Trigonal Ir6PbGe5 from first principles

Ir6PbGe5 was modelled from IrSi (Pnma) by replacing Si by Pb, then replacing 83.3% of the Pb by Ge in an ordered pattern.

Structure relaxed by r2SCAN in a DFT program. Relaxed separately: PBEsol and the machine-learned potential SevenNet-0.

Computing times, on virtual CPUs of a shared AMD EPYC server
Method | k-points | One run
r2SCAN | 5×5×5 | 64 s on 1 CPU
PBEsol | 5×5×5 | 45 s on 1 CPU
SevenNet-0 | n/a | under 1 s on 1 CPU
One run is the wall time to compute the 12-atom cell from scratch, at fixed geometry with those k-points, plus any analysis of its bands, orbitals and charges, which differs between methods.

The density of states is a broadened average over interpolated bands, and can be 20% or more from the value at the Fermi level itself.

Property | r2SCAN | PBEsol | SevenNet-0
Formation energy (eV/atom) | −0.220 | −0.210 | −0.249
Volume per atom (Å³) | 16.41 | 16.16 | 16.74
Bulk modulus (GPa) | n/a | 189 | 151
Density of states within 0.4 eV of E_F (states/eV per atom) | 0.38 | 0.40 | n/a
Shear modulus (GPa) | n/a | 66 | 28
Debye temperature from elasticity (K) | n/a | 280 | 184

It has no band gap in r2SCAN, and the states at the Fermi level are mainly Ir d and Ge p.

At 0 K, r2SCAN finds no imaginary vibration at the zone centre. Its r2SCAN energy of mixing from IrPb and IrGe in the P63/mmc structure is −27 meV/atom.

The crystal is trigonal (R32). Its primitive cell in POSCAR format:
Ir6PbGe5
1.0
5.6024 1.8388 -3.1849
5.6024 1.8388 3.1849
5.6024 -3.6777 0
Ge Pb Ir
5 1 6
Direct
0.2939 0.3728 0.0833
0.5395 0.75 0.4605
0.9167 0.1272 0.7061
0.728 0.5614 0.8947
0.1053 0.9386 0.272
0.4167 0.25 0.5833
0.5502 0.9407 0.0156
0.849 0.3835 0.2741
0.1074 0.6823 0.7169
0.2831 0.8177 0.8926
0.7259 0.1165 0.151
0.9844 0.5593 0.4498